Relaxed structures: CuCo2As2O8

Films of CuCo2As2O8 with (001) faces were cut to different thicknesses. Each has the bulk's composition, and bare surfaces. Indices refer to the conventional cell of the ordered crystal (P-1). The in-plane lattice was held at the bulk's, and all atoms relaxed.

CuCo2As2O8 (P-1), spin-polarized, relaxed in r2SCAN+rVV10:
{"group": "P-1", "cell": {"a": 5.03, "b": 5.266, "c": 6.601, "alpha": 69.54, "beta": 85.71, "gamma": 68.57}, "sites": [["As", "2i", 0.3665, 0.3637, 0.7821], ["Co", "2i", 0.2709, 0.2272, 0.3268], ["Cu", "1a", 0, 0, 0], ["O", "2i", 0.1411, 0.7011, 0.6511], ["O", "2i", 0.2329, 0.2077, 0.0176], ["O", "2i", 0.3097, 0.6262, 0.1669], ["O", "2i", 0.4036, 0.1532, 0.6285]]}

The (001) surface of CuCo2As2O8 (P-1), 6.2 Å film, spin-polarized, relaxed in HSE06:
13
Lattice="5.341 -0.0022 0 -1.8838 4.7041 0 0 0 17.6796" pbc="T T F"
O 3.267 4.433 6.421
O 0.874 2.95 6.475
Co -0.253 1.536 7.191
As 2.302 3.345 7.226
O 3.168 1.931 7.676
O 1.964 4.175 8.713
Cu 2.286 0.511 8.84
O 0.724 1.552 8.967
O -0.479 3.795 10.004
As 0.386 2.382 10.454
Co 2.941 4.19 10.489
O 1.814 2.776 11.204
O 4.762 1.29 11.258

The (001) surface of CuCo2As2O8 (P-1), 6.2 Å film, spin-polarized, relaxed in PBEsol:
13
Lattice="5.3045 0.0005 0 -1.8687 4.7244 0 0 0 17.6796" pbc="T T F"
O 3.204 4.668 6.389
O 0.894 3.026 6.465
Co -0.181 1.66 7.185
As 2.348 3.468 7.224
O 3.292 2.076 7.577
Cu 2.271 0.514 8.84
O 1.959 4.205 8.772
O 0.713 1.548 8.907
O -0.62 3.677 10.103
As 0.324 2.285 10.455
Co 2.853 4.093 10.495
O 1.779 2.728 11.214
O 4.773 1.086 11.291

The (001) surface of CuCo2As2O8 (P-1), 6.2 Å film, spin-polarized, relaxed in r2SCAN:
13
Lattice="5.3133 0.0071 0 -1.8658 4.6877 0 0 0 17.6796" pbc="T T F"
O 3.244 4.46 6.392
O 0.846 2.95 6.481
Co -0.238 1.526 7.216
As 2.298 3.349 7.208
O 3.173 1.933 7.645
O 1.978 4.172 8.714
Cu 2.275 0.514 8.84
O 0.706 1.543 8.966
O -0.489 3.782 10.034
As 0.387 2.366 10.471
Co 2.922 4.189 10.463
O 1.838 2.765 11.199
O 4.754 1.262 11.288

The (001) surface of CuCo2As2O8 (P-1), 6.2 Å film, spin-polarized, relaxed in r2SCAN+rVV10:
13
Lattice="5.268 0.0104 0 -1.847 4.6786 0 0 0 17.6796" pbc="T T F"
O 3.247 4.445 6.396
O 0.834 2.957 6.478
Co -0.224 1.517 7.212
As 2.287 3.343 7.207
O 3.147 1.918 7.643
O 1.971 4.161 8.713
Cu 2.256 0.514 8.84
O 0.694 1.546 8.967
O -0.482 3.789 10.037
As 0.378 2.364 10.472
Co 2.889 4.189 10.468
O 1.831 2.75 11.202
O 4.686 1.273 11.284

The (001) surface of CuCo2As2O8 (P-1), 12.4 Å film, spin-polarized, relaxed in HSE06:
26
Lattice="5.341 -0.0022 0 -1.8838 4.7041 0 0 0 23.9013" pbc="T T F"
O 0.95 2.946 6.42
O 3.327 4.378 6.429
Co -0.2 1.52 7.035
As 2.355 3.303 7.245
O 3.232 1.869 7.621
Cu 2.347 0.462 8.764
O 0.78 1.53 8.808
O 1.992 4.059 8.759
O -0.57 3.758 9.804
As 0.21 2.302 10.208
Co 2.941 4.013 10.752
O 4.47 1.266 10.924
O 1.537 2.636 11.194
O 3.437 3.601 12.708
O 2.388 0.267 12.977
Co 2.033 2.224 13.149
As -0.577 3.938 13.694
O 0.203 2.481 14.098
O 0.737 0.005 15.093
Cu 4.511 1.071 15.137
O 2.982 2.178 15.143
O 1.742 4.369 16.281
As 2.619 2.935 16.656
Co 1.717 0.015 16.866
O 1.647 1.859 17.472
O -1.317 3.293 17.482

The (001) surface of CuCo2As2O8 (P-1), 12.4 Å film, spin-polarized, relaxed in PBEsol:
26
Lattice="5.3045 0.0005 0 -1.8687 4.7244 0 0 0 23.9013" pbc="T T F"
O 3.215 4.581 6.437
O 0.945 2.972 6.462
Co -0.18 1.62 7.079
As 2.359 3.409 7.319
O 3.316 2.002 7.625
Cu 2.309 0.482 8.837
O 0.758 1.562 8.803
O 1.975 4.113 8.865
O -0.7 3.71 9.884
As 0.166 2.271 10.259
Co 2.878 3.987 10.75
O 4.495 1.158 11.053
O 1.536 2.674 11.223
O 3.407 3.594 12.678
O 2.317 0.385 12.848
Co 2.065 2.281 13.151
As -0.527 3.997 13.642
O 0.338 2.558 14.017
O 2.968 2.154 15.037
Cu 4.503 1.061 15.064
O -1.119 4.706 15.099
O 1.627 4.266 16.277
As 2.584 2.859 16.583
Co -0.182 4.648 16.822
O 3.999 3.296 17.439
O 1.728 1.686 17.464

The (001) surface of CuCo2As2O8 (P-1), 12.4 Å film, spin-polarized, relaxed in r2SCAN:
26
Lattice="5.3133 0.0071 0 -1.8658 4.6877 0 0 0 23.9013" pbc="T T F"
O 3.294 4.419 6.429
O 0.925 2.96 6.451
Co -0.193 1.532 7.082
As 2.344 3.328 7.27
O 3.237 1.894 7.632
Cu 2.336 0.491 8.803
O 0.762 1.546 8.823
O 2.002 4.075 8.799
O -0.591 3.768 9.837
As 0.183 2.3 10.238
Co 2.907 4.008 10.755
O 4.414 1.266 10.959
O 1.529 2.633 11.212
O 3.43 3.596 12.689
O 2.411 0.275 12.942
Co 2.052 2.22 13.146
As -0.537 3.921 13.664
O 0.237 2.453 14.064
Cu 4.489 1.049 15.098
O 2.958 2.153 15.103
O -1.116 4.676 15.078
O 1.722 4.334 16.27
As 2.615 2.9 16.632
Co -0.161 4.689 16.819
O -1.279 3.262 17.45
O 1.665 1.81 17.472

The (001) surface of CuCo2As2O8 (P-1), 12.4 Å film, spin-polarized, relaxed in r2SCAN+rVV10:
26
Lattice="5.268 0.0104 0 -1.847 4.6786 0 0 0 23.9013" pbc="T T F"
O 0.892 3.005 6.477
O 3.274 4.437 6.463
Co -0.205 1.561 7.093
As 2.312 3.357 7.301
O 3.191 1.915 7.66
Cu 2.294 0.523 8.835
O 0.721 1.57 8.839
O 1.971 4.095 8.832
O -0.609 3.8 9.864
As 0.145 2.321 10.254
Co 2.847 4.038 10.782
O 4.321 1.299 10.976
O 1.505 2.622 11.219
O 3.416 3.599 12.682
O 2.447 0.243 12.925
Co 2.074 2.183 13.119
As -0.492 3.89 13.648
O 0.262 2.411 14.037
Cu 4.474 1.019 15.066
O 2.95 2.126 15.069
O -1.068 4.641 15.063
O 1.73 4.306 16.242
As 2.609 2.864 16.6
Co -0.142 4.65 16.809
O 1.646 1.784 17.439
O -1.239 3.205 17.424

The (001) surface of CuCo2As2O8 (P-1), 18.7 Å film, spin-polarized, relaxed in HSE06:
39
Lattice="5.341 -0.0022 0 -1.8838 4.7041 0 0 0 30.1231" pbc="T T F"
O 0.977 2.956 6.372
O 3.357 4.381 6.379
Co -0.172 1.525 6.98
As 2.384 3.308 7.197
O 3.261 1.872 7.57
Cu 2.38 0.466 8.711
O 2.024 4.064 8.712
O 0.806 1.528 8.751
O -0.531 3.762 9.761
As 0.251 2.305 10.153
Co 2.99 4.021 10.726
O 4.518 1.272 10.887
O 1.594 2.624 11.122
O 3.465 3.593 12.685
O 2.402 0.22 12.941
Co 2.072 2.176 13.051
As -0.548 3.896 13.691
O 0.244 2.425 14.037
O 3.024 2.133 15
Cu 4.572 1.022 15.062
O -1.105 4.618 15.124
O 1.675 4.325 16.086
As 2.467 2.854 16.432
Co -0.153 4.575 17.072
O 1.401 1.827 17.182
O 3.795 3.155 17.438
O 0.325 4.127 19.002
O 4.626 0.772 19.236
Co -1.071 2.73 19.397
As 1.668 4.446 19.97
O 2.45 2.988 20.362
O 2.997 0.518 21.372
Cu 1.423 1.58 21.412
O -0.105 2.687 21.411
O 0.542 0.174 22.553
As -0.464 3.442 22.926
Co 3.975 0.521 23.143
O 3.903 2.367 23.744
O 0.942 3.795 23.751

The (001) surface of CuCo2As2O8 (P-1), 18.7 Å film, spin-polarized, relaxed in PBEsol:
39
Lattice="5.3045 0.0005 0 -1.8687 4.7244 0 0 0 30.1231" pbc="T T F"
O 3.219 4.584 6.436
O 0.969 2.962 6.452
Co -0.176 1.628 7.049
As 2.371 3.41 7.328
O 3.336 2.01 7.642
Cu 2.31 0.476 8.843
O 0.761 1.56 8.782
O 1.981 4.112 8.869
O -0.688 3.71 9.892
As 0.17 2.259 10.242
Co 2.897 3.976 10.77
O 4.495 1.153 11.04
O 1.554 2.642 11.197
O 3.396 3.58 12.698
O 2.292 0.33 12.859
Co 2.057 2.229 13.097
As -0.541 3.955 13.693
O 0.331 2.493 14.001
O 3 2.14 14.954
Cu 4.541 1.029 15.062
O -1.09 4.642 15.169
O 1.579 4.288 16.122
As 2.45 2.827 16.43
Co -0.148 4.553 17.027
O 1.485 1.727 17.265
O 3.817 3.202 17.425
O 0.355 4.14 18.926
O 4.588 0.905 19.083
Co -0.988 2.806 19.353
As 1.74 4.523 19.881
O 2.597 3.071 20.231
O 3.017 0.497 21.341
Cu 1.468 1.582 21.28
O -0.071 2.67 21.254
O 0.442 0.047 22.481
As -0.462 3.372 22.796
Co 3.954 0.43 23.074
O 3.995 2.198 23.687
O 0.94 3.82 23.671

The (001) surface of CuCo2As2O8 (P-1), 18.7 Å film, spin-polarized, relaxed in r2SCAN:
39
Lattice="5.3133 0.0071 0 -1.8658 4.6877 0 0 0 30.1231" pbc="T T F"
O 0.95 2.966 6.431
O 3.319 4.422 6.405
Co -0.168 1.537 7.053
As 2.37 3.334 7.25
O 3.264 1.898 7.609
Cu 2.365 0.495 8.779
O 0.785 1.543 8.793
O 2.032 4.08 8.78
O -0.556 3.774 9.819
As 0.218 2.305 10.209
Co 2.952 4.019 10.757
O 4.457 1.274 10.95
O 1.581 2.622 11.165
O 3.448 3.598 12.697
O 2.408 0.234 12.923
Co 2.083 2.177 13.072
As -0.52 3.893 13.695
O 0.269 2.41 14.035
O 2.997 2.13 14.981
Cu 4.55 1.027 15.062
O -1.076 4.605 15.142
O 1.652 4.325 16.089
As 2.441 2.842 16.428
Co -0.162 4.558 17.052
O 1.379 1.813 17.2
O 3.786 3.144 17.426
O 0.34 4.113 18.958
O 4.643 0.78 19.173
Co -1.031 2.716 19.366
As 1.703 4.43 19.914
O 2.477 2.961 20.304
O 3.002 0.504 21.33
Cu 1.422 1.552 21.344
O -0.111 2.655 21.343
O 0.523 0.149 22.514
As -0.449 3.401 22.873
Co 3.955 0.51 23.07
O 3.915 2.32 23.718
O 0.971 3.768 23.692

The (001) surface of CuCo2As2O8 (P-1), 18.7 Å film, spin-polarized, relaxed in r2SCAN+rVV10:
39
Lattice="5.268 0.0104 0 -1.847 4.6786 0 0 0 30.1231" pbc="T T F"
O 0.865 3.08 6.502
O 3.249 4.504 6.48
Co -0.231 1.63 7.104
As 2.288 3.427 7.324
O 3.165 1.983 7.679
O 0.689 1.624 8.849
Cu 2.272 0.588 8.852
O 1.952 4.163 8.857
O -0.622 3.863 9.89
As 0.133 2.383 10.267
Co 2.841 4.108 10.824
O 4.32 1.366 11.016
O 1.517 2.661 11.204
O 3.397 3.647 12.727
O 2.41 0.234 12.925
Co 2.078 2.172 13.066
As -0.505 3.896 13.706
O 0.266 2.403 14.034
O 2.959 2.121 14.966
Cu 4.512 1.028 15.062
O -1.051 4.603 15.157
O 1.642 4.321 16.089
As 2.413 2.828 16.417
Co -0.17 4.553 17.057
O 1.345 1.812 17.198
O 3.78 3.088 17.396
O 0.392 4.064 18.919
O 4.704 0.69 19.107
Co -0.932 2.617 19.299
As 1.776 4.342 19.856
O 2.531 2.862 20.233
O 3.067 0.422 21.274
Cu 1.484 1.458 21.271
O -0.043 2.562 21.266
O 0.591 0.063 22.444
As -0.379 3.298 22.799
Co 3.987 0.416 23.019
O 3.928 2.231 23.643
O 1.044 3.644 23.621
